Relaxed structures: Y6GaSn2

One point defect at a time was put into Y6GaSn2: Sn vacancy; Ga-on-Sn antisite. The perfect cell has 27 atoms. Its lattice was held, and the atoms relaxed.

Y6GaSn2 (started in P-62m), relaxed in r2SCAN+rVV10:
{"group": "P31m", "cell": {"a": 8.237, "c": 4.294}, "sites": [["Ga", "1a", 0, 0, 0.0001], ["Sn", "2b", "1/3", "2/3", 0.4999], ["Y", "3c", 0, 0.2565, 0.5], ["Y", "3c", 0, 0.603, 0]]}

A neutral Sn vacancy in Y6GaSn2 (P-62m), 27-atom cell, relaxed in r2SCAN:
{"group": "R3", "cell": {"a": 14.313, "c": 12.963}, "sites": [["Ga", "9b", 0.0079, 0.6722, 0.333], ["Sn", "3a", 0, 0, 0.1705], ["Sn", "3a", 0, 0, 0.8295], ["Sn", "9b", 0.0011, 0.3313, 0.5004], ["Y", "9b", 0.0791, 0.8458, 0.502], ["Y", "9b", 0.0808, 0.5812, 0.8278], ["Y", "9b", 0.0812, 0.834, 0.8366], ["Y", "9b", 0.1949, 0.4591, 0.9902], ["Y", "9b", 0.1951, 0.4549, 0.3419], ["Y", "9b", 0.1967, 0.4601, 0.6681]]}

A neutral Sn vacancy in Y6GaSn2 (P-62m), 27-atom cell, relaxed in PBEsol:
{"group": "R3", "cell": {"a": 14.179, "c": 12.645}, "sites": [["Ga", "9b", 0.0104, 0.6754, 0.0001], ["Sn", "3a", 0, 0, 0.4985], ["Sn", "3a", 0, 0, 0.832], ["Sn", "9b", 0.0005, 0.3302, 0.1671], ["Y", "9b", 0.0781, 0.8461, 0.1703], ["Y", "9b", 0.0806, 0.832, 0.5045], ["Y", "9b", 0.0807, 0.5814, 0.4922], ["Y", "9b", 0.1943, 0.4606, 0.3343], ["Y", "9b", 0.1949, 0.4565, 0.0101], ["Y", "9b", 0.1958, 0.4639, 0.6557]]}

A neutral Sn vacancy in Y6GaSn2 (P-62m), 27-atom cell, relaxed in r2SCAN+rVV10:
{"group": "R3", "cell": {"a": 14.266, "c": 12.883}, "sites": [["Ga", "9b", 0.0082, 0.6722, 0.333], ["Sn", "3a", 0, 0, 0.1697], ["Sn", "3a", 0, 0, 0.8298], ["Sn", "9b", 0.0014, 0.3313, 0.5005], ["Y", "9b", 0.0783, 0.8476, 0.5021], ["Y", "9b", 0.0808, 0.5812, 0.8276], ["Y", "9b", 0.0814, 0.8343, 0.8368], ["Y", "9b", 0.1948, 0.4544, 0.3418], ["Y", "9b", 0.195, 0.4596, 0.9902], ["Y", "9b", 0.1962, 0.4597, 0.6681]]}

A neutral Ga-on-Sn antisite in Y6GaSn2 (P-62m), 27-atom cell, relaxed in r2SCAN:
{"group": "R3", "cell": {"a": 14.313, "c": 12.963}, "sites": [["Ga", "3a", 0, 0, 0.5], ["Ga", "9b", 0.0021, 0.6683, 0.3334], ["Sn", "3a", 0, 0, 0.1656], ["Sn", "3a", 0, 0, 0.8338], ["Sn", "9b", 0.0008, 0.3342, 0.4999], ["Y", "9b", 0.0826, 0.8424, 0.5004], ["Y", "9b", 0.0846, 0.5811, 0.8322], ["Y", "9b", 0.0846, 0.836, 0.8342], ["Y", "9b", 0.1979, 0.0672, 0.3346], ["Y", "9b", 0.1993, 0.0676, 0.6657], ["Y", "9b", 0.2004, 0.4646, 0.6665]]}

A neutral Ga-on-Sn antisite in Y6GaSn2 (P-62m), 27-atom cell, relaxed in PBEsol:
{"group": "R3", "cell": {"a": 14.179, "c": 12.645}, "sites": [["Ga", "3a", 0, 0, 0.1669], ["Ga", "9b", 0.0037, 0.6689, 0.0001], ["Sn", "3a", 0, 0, 0.5007], ["Sn", "3a", 0, 0, 0.8316], ["Sn", "9b", 0.0001, 0.3327, 0.4999], ["Y", "9b", 0.0825, 0.8427, 0.167], ["Y", "9b", 0.0842, 0.8355, 0.502], ["Y", "9b", 0.0843, 0.5815, 0.4978], ["Y", "9b", 0.1969, 0.0652, 0.0008], ["Y", "9b", 0.1989, 0.0664, 0.3329], ["Y", "9b", 0.1992, 0.4648, 0.3331]]}

A neutral Ga-on-Sn antisite in Y6GaSn2 (P-62m), 27-atom cell, relaxed in r2SCAN+rVV10:
{"group": "R3", "cell": {"a": 14.266, "c": 12.883}, "sites": [["Ga", "3a", 0, 0, 0.4999], ["Ga", "9b", 0.0025, 0.6685, 0.3334], ["Sn", "3a", 0, 0, 0.1655], ["Sn", "3a", 0, 0, 0.8338], ["Sn", "9b", 0.0008, 0.3341, 0.4999], ["Y", "9b", 0.0828, 0.8429, 0.5004], ["Y", "9b", 0.0845, 0.8361, 0.8345], ["Y", "9b", 0.0846, 0.5811, 0.8319], ["Y", "9b", 0.198, 0.0671, 0.3344], ["Y", "9b", 0.1994, 0.0677, 0.6659], ["Y", "9b", 0.2002, 0.4643, 0.6665]]}
